Computed properties of AgAuBr2 (P3m1)

This crystal was built from AgAuI2 (P3m1; itself made from AgI by substitution) by replacing I by Br.

Structure relaxed by PBE+D3(BJ) in the program VASP. Also run on that structure: the hybrid PBE0@PBE (GPAW) and r2SCAN+D4 (VASP). Relaxed separately: the machine-learned potential PET-OMat-S+D3(BJ).

Computing times, on virtual CPUs of a shared server
Method | k-points | One run
PBE+D3(BJ) (VASP) | 11×11×3 | not given
r2SCAN+D4 (VASP) | 11×11×3 | not given
PBE0@PBE (GPAW) | 6×6×2 | 3.8 min on 6 CPUs
PET-OMat-S+D3(BJ) | n/a | under 1 s on 1 CPU
One run is the wall time to compute the 8-atom cell from scratch, at fixed geometry with those k-points, plus any analysis of its bands, orbitals and charges, which differs between methods.

A machine-learned potential finds that this structure, once disturbed, distorts and gains at least 88 meV per atom. The formation energy's elemental references include the Br2 molecule.

Trigonal, P3m1 (No. 156), with a = 4.210 Å, c = 13.750 Å
Ag 1b (1/3, 2/3, 0.9344), 1a (0, 0, 0.8161)
Br 1a (0, 0, 0.0211), 1c (2/3, 1/3, 0.2207), 1b (1/3, 2/3, 0.7292), 1a (0, 0, 0.5288)
Au 1a (0, 0, 0.3246), 1c (2/3, 1/3, 0.4251)

Method | Band gap (eV) | Formation energy (eV/atom) | Volume per atom (Å³)
PBE+D3(BJ) | 0.19 | −0.167 | 26.38
PBE0@PBE | 1.78 | n/a | n/a
PET-OMat-S+D3(BJ) | n/a | −0.214 | 26.29
r2SCAN+D4 | 0.46 | n/a | n/a

At 0 K, PET-OMat-S+D3(BJ) finds it unstable, with imaginary vibration at the zone centre (down to 65i cm⁻¹).